LaCl2I (P21/m)

LaCl2I was derived from LaBr2I (P21/m) by replacing Br by Cl.

The geometry is from r2SCAN (our DFT code, 500 eV cutoff) under symmetry constraints. Single-point runs followed with the hybrid HSE06 (Quantum ESPRESSO). Values from PBEsol (our DFT code) and the machine-learned potential PET-OMat-S+D3(BJ) follow a separate relaxation.

Computing times, on virtual CPUs of a shared AMD EPYC server
Method | k-points | One run
r2SCAN (our DFT code) | 3×5×3 | 42 s on 1 CPU
PBEsol (our DFT code) | 3×5×3 | 17 s on 1 CPU
r2SCAN+D4 (our DFT code) | 3×5×3 | 18 s on 1 CPU
HSE06 (Quantum ESPRESSO) | 2×3×2 | not given
DD-RSH-CAM (VASP) | 2×3×2 | not given
PET-OMat-S+D3(BJ) | n/a | under 1 s on 1 CPU
One run is the wall time to compute the 8-atom cell from scratch, at fixed geometry with those k-points, plus any analysis of its bands, orbitals and charges, which differs between methods. One run of DD-RSH-CAM (VASP) leaves out the run for its permittivity.

Spin-orbit coupling is left out of the properties listed below, though the crystal holds I. The formation energy's elemental references include the I2 molecule.

The crystal is monoclinic (P21/m). Its primitive cell in POSCAR format:
LaCl2I
1.0
7.3869 0 0.1271
0 4.4939 0
-3.3973 0 7.2754
Cl I La
4 2 2
Direct
0.0906 0.75 0.6733
0.9094 0.25 0.3267
0.6063 0.75 0.4194
0.3937 0.25 0.5806
0.7557 0.75 0.9328
0.2443 0.25 0.0672
0.1758 0.75 0.3421
0.8242 0.25 0.6579

At 0 K, r2SCAN finds no imaginary vibration at the zone centre.

Property | r2SCAN | HSE06 | PBEsol | PET-OMat-S+D3(BJ)
Band gap (eV) | 3.06 | 4.20 | 2.72 | n/a
Formation energy (eV/atom) | −2.518 | n/a | −2.271 | −2.482
Volume per atom (Å³) | 30.43 | n/a | 28.97 | 29.00
Mean static permittivity | 9.9 | n/a | 9.9 | n/a
Bulk modulus (GPa) | n/a | n/a | 31 | 31
Long-wavelength refractive index | 2.05 | n/a | 2.17 | n/a
Shear modulus (GPa) | n/a | n/a | 17 | 17

In r2SCAN the gap is nearly direct; the valence edge is mainly I p; the conduction edge is mainly La f. LDA in the program GPAW has no result, as it didn't converge within the allowed steps.